Crystal record: ScPd2Zn3 (P4mm)

This crystal was derived from TiPd2Zn3 (P4mm) by replacing Ti by Sc.

Our DFT code relaxed the cell in r2SCAN, with our DFT code's soft PAW datasets, plane waves to 500 eV, Gaussian smearing of 0.1 eV. A copy was also relaxed with the hybrid HSE06 (our DFT code), PBEsol (our DFT code) and the machine-learned potential MACE-MPA-0.

Computing times, on virtual CPUs of a shared Intel Xeon server
Method | k-points | One run
r2SCAN (our DFT code) | 12×12×4 | 5.1 min on 1 CPU
PBEsol (our DFT code) | 12×12×4 | 2.7 min on 1 CPU
mBEEF (VASP) | 12×12×4 | not given
r2SCAN (our DFT code, second run) | 12×12×4 | 4.4 min on 1 CPU
HSE06 (our DFT code) | 10×10×3 | 2.5 min on 4 CPUs
MACE-MPA-0 | n/a | under 1 s on 1 CPU
One run is the wall time to compute the 6-atom cell from scratch, at fixed geometry with those k-points, plus any analysis of its bands, orbitals and charges, which differs between methods.

HSE06 tends to make a metal's bands too wide and its moments too large, so a GGA is often nearer to measurement. The density of states is a broadened average over interpolated bands, and can be 20% or more from the value at the Fermi level itself.

data_ScPd2Zn3
_symmetry_space_group_name_H-M 'P4mm'
_symmetry_Int_Tables_number 99
_cell_length_a 3.255
_cell_length_b 3.255
_cell_length_c 8.699
_cell_angle_alpha 90
_cell_angle_beta 90
_cell_angle_gamma 90
loop_
_atom_site_label
_atom_site_fract_x
_atom_site_fract_y
_atom_site_fract_z
Sc1 0 0 0.9979
Zn1 0 0 0.659
Zn2 0.5 0.5 0.1972
Zn3 0.5 0.5 0.5019
Pd1 0 0 0.3458
Pd2 0.5 0.5 0.8203

Property | Method and value
Formation energy (eV/atom) | r2SCAN gives −0.529, HSE06 gives −0.620, PBEsol gives −0.512, MACE-MPA-0 gives −0.520
Volume per atom (Å³) | r2SCAN gives 15.36, HSE06 gives 15.70, PBEsol gives 15.06, MACE-MPA-0 gives 15.81
Bulk modulus (GPa) | PBEsol gives 124, MACE-MPA-0 gives 85
Density of states at E_F (states/eV per atom) | r2SCAN gives 0.38, HSE06 gives 0.30, PBEsol gives 0.41
Highest phonon at Γ (cm⁻¹) | r2SCAN gives 235, PBEsol gives 239, MACE-MPA-0 gives 209

It has no band gap in r2SCAN. It has none in HSE06 either.

At 0 K, r2SCAN finds no imaginary vibration at the zone centre, though MACE-MPA-0 finds a vibration that is very soft or unstable.